Relaxed structures: CdZnO2

In CdZnO2, every Zn atom was replaced by Mn, Co, Cu or Sn. Each began in the structure of CdZnO2, and the atoms and the lattice relaxed within its symmetry.

CdSnO2 (R3m), unstable to distortion according to a learned potential, relaxed in PBE (VASP):
{"group": "R3m", "cell": {"a": 3.887, "c": 15.758}, "sites": [["Cd", "3a", 0, 0, 0.4972], ["O", "3a", 0, 0, 0.119], ["O", "3a", 0, 0, 0.6488], ["Sn", "3a", 0, 0, 0.9851]]}

CdMnO2 (R3m), held on the lattice of CdZnO2, spin-polarized, relaxed in PBE (VASP):
{"group": "R3m", "cell": {"a": 3.428, "c": 17.227}, "sites": [["Cd", "3a", 0, 0, 0.5031], ["Mn", "3a", 0, 0, 0.9988], ["O", "3a", 0, 0, 0.1139], ["O", "3a", 0, 0, 0.6342]]}
